Relaxed structures: InGaSeTe

Sheets with different numbers of (0001) layers were taken from layered InGaSeTe, stacked as in the bulk. Indices refer to the conventional cell of the ordered crystal (P63mc). Each sheet stands free in vacuum, and its atoms and in-plane lattice relaxed.

InGaSeTe (P63mc), relaxed in HSE06+D3 (VASP):
{"group": "P6_3mc", "cell": {"a": 4.052, "c": 17.284}, "sites": [["Ga", "2b", "1/3", "2/3", 0.1745], ["In", "2b", "1/3", "2/3", 0.3262], ["Se", "2b", "1/3", "2/3", 0.898], ["Te", "2b", "1/3", "2/3", 0.6013]]}

InGaSeTe (P63mc), relaxed in rVV10 (our DFT code):
{"group": "P6_3mc", "cell": {"a": 4.138, "c": 16.898}, "sites": [["Ga", "2b", "1/3", "2/3", 0.1714], ["In", "2b", "1/3", "2/3", 0.329], ["Se", "2b", "1/3", "2/3", 0.9046], ["Te", "2b", "1/3", "2/3", 0.595]]}

InGaSeTe (P63mc), relaxed in r2SCAN+D3(BJ) (our DFT code):
{"group": "P6_3mc", "cell": {"a": 4.045, "c": 16.976}, "sites": [["Ga", "2b", "1/3", "2/3", 0.1733], ["In", "2b", "1/3", "2/3", 0.327], ["Se", "2b", "1/3", "2/3", 0.901], ["Te", "2b", "1/3", "2/3", 0.5987]]}

InGaSeTe (P63mc), relaxed in r2SCAN+rVV10 (our DFT code):
{"group": "P6_3mc", "cell": {"a": 4.043, "c": 16.953}, "sites": [["Ga", "2b", "1/3", "2/3", 0.1732], ["In", "2b", "1/3", "2/3", 0.3271], ["Se", "2b", "1/3", "2/3", 0.9014], ["Te", "2b", "1/3", "2/3", 0.5983]]}

A sheet of InGaSeTe (P63mc), 1 layer, relaxed in HSE06+D3 (VASP):
4
Lattice="4.0495 0 0 -2.0247 3.5069 0 0 0 18.2316" pbc="T T F"
Te 2.025 1.169 6.54
Ga 0 2.338 7.817
In 0 2.338 10.441
Se 2.025 1.169 11.677

A sheet of InGaSeTe (P63mc), 1 layer, relaxed in rVV10 (our DFT code):
4
Lattice="4.1238 0 0 -2.0619 3.5713 0 0 0 18.2316" pbc="T T F"
Te 2.062 1.19 6.492
Ga 0 2.381 7.795
In 0 2.381 10.456
Se 2.062 1.19 11.731

A sheet of InGaSeTe (P63mc), 1 layer, relaxed in r2SCAN+D3(BJ) (our DFT code):
4
Lattice="4.0454 0 0 -2.0227 3.5034 0 0 0 18.2316" pbc="T T F"
Te 2.023 1.168 6.544
Ga 0 2.336 7.819
In 0 2.336 10.431
Se 2.023 1.168 11.68

A sheet of InGaSeTe (P63mc), 1 layer, relaxed in r2SCAN+rVV10 (our DFT code):
4
Lattice="4.0381 0 0 -2.0191 3.4971 0 0 0 18.2316" pbc="T T F"
Te 2.019 1.166 6.542
Ga 0 2.331 7.82
In 0 2.331 10.43
Se 2.019 1.166 11.683

A sheet of InGaSeTe (P63mc), 2 layers, relaxed in HSE06+D3 (VASP):
8
Lattice="4.0509 0 0 -2.0254 3.5081 0 0 0 26.6802" pbc="T T F"
Te 2.025 1.169 6.454
Ga 0 2.339 7.729
In 0 2.339 10.352
Se 2.025 1.169 11.584
Te 0 2.339 15.082
Ga 2.025 1.169 16.353
In 2.025 1.169 18.977
Se 0 2.339 20.212

A sheet of InGaSeTe (P63mc), 2 layers, relaxed in rVV10 (our DFT code):
8
Lattice="4.13 0 0 -2.065 3.5767 0 0 0 26.6802" pbc="T T F"
Te 2.065 1.192 6.483
Ga 0 2.384 7.783
In 0 2.384 10.445
Se 2.065 1.192 11.721
Te 0 2.384 14.953
Ga 2.065 1.192 16.254
In 2.065 1.192 18.916
Se 0 2.384 20.187

A sheet of InGaSeTe (P63mc), 2 layers, relaxed in r2SCAN+D3(BJ) (our DFT code):
8
Lattice="4.0461 0 0 -2.0231 3.504 0 0 0 26.6802" pbc="T T F"
Te 2.023 1.168 6.518
Ga 0 2.336 7.792
In 0 2.336 10.403
Se 2.023 1.168 11.65
Te 0 2.336 15.023
Ga 2.023 1.168 16.295
In 2.023 1.168 18.907
Se 0 2.336 20.154

A sheet of InGaSeTe (P63mc), 2 layers, relaxed in r2SCAN+rVV10 (our DFT code):
8
Lattice="4.0412 0 0 -2.0206 3.4997 0 0 0 26.6802" pbc="T T F"
Te 2.021 1.167 6.52
Ga 0 2.333 7.797
In 0 2.333 10.407
Se 2.021 1.167 11.66
Te 0 2.333 15.014
Ga 2.021 1.167 16.291
In 2.021 1.167 18.901
Se 0 2.333 20.153

A sheet of InGaSeTe (P63mc), 3 layers, relaxed in HSE06+D3 (VASP):
12
Lattice="4.0502 0 0 -2.0251 3.5076 0 0 0 35.1288" pbc="T T F"
Te 2.025 1.169 6.334
Ga 0 2.338 7.61
In 0 2.338 10.233
Se 2.025 1.169 11.468
Te 0 2.338 14.999
Ga 2.025 1.169 16.271
In 2.025 1.169 18.893
Se 0 2.338 20.126
Te 2.025 1.169 23.644
Ga 0 2.338 24.916
In 0 2.338 27.539
Se 2.025 1.169 28.775

A sheet of InGaSeTe (P63mc), 3 layers, relaxed in rVV10 (our DFT code):
12
Lattice="4.1328 0 0 -2.0664 3.5791 0 0 0 35.1288" pbc="T T F"
Te 2.066 1.193 6.482
Ga 0 2.386 7.781
In 0 2.386 10.443
Se 2.066 1.193 11.718
Te 0 2.386 14.944
Ga 2.066 1.193 16.242
In 2.066 1.193 18.905
Se 0 2.386 20.179
Te 2.066 1.193 23.405
Ga 0 2.386 24.704
In 0 2.386 27.367
Se 2.066 1.193 28.637

A sheet of InGaSeTe (P63mc), 3 layers, relaxed in r2SCAN+D3(BJ) (our DFT code):
12
Lattice="4.0471 0 0 -2.0236 3.5049 0 0 0 35.1288" pbc="T T F"
Te 2.024 1.168 6.508
Ga 0 2.337 7.781
In 0 2.337 10.392
Se 2.024 1.168 11.638
Te 0 2.337 14.998
Ga 2.024 1.168 16.268
In 2.024 1.168 18.879
Se 0 2.337 20.124
Te 2.024 1.168 23.484
Ga 0 2.337 24.755
In 0 2.337 27.366
Se 2.024 1.168 28.613

A sheet of InGaSeTe (P63mc), 3 layers, relaxed in r2SCAN+rVV10 (our DFT code):
12
Lattice="4.0426 0 0 -2.0213 3.501 0 0 0 35.1288" pbc="T T F"
Te 2.021 1.167 6.505
Ga 0 2.334 7.781
In 0 2.334 10.392
Se 2.021 1.167 11.643
Te 0 2.334 14.992
Ga 2.021 1.167 16.267
In 2.021 1.167 18.878
Se 0 2.334 20.129
Te 2.021 1.167 23.48
Ga 0 2.334 24.756
In 0 2.334 27.367
Se 2.021 1.167 28.617
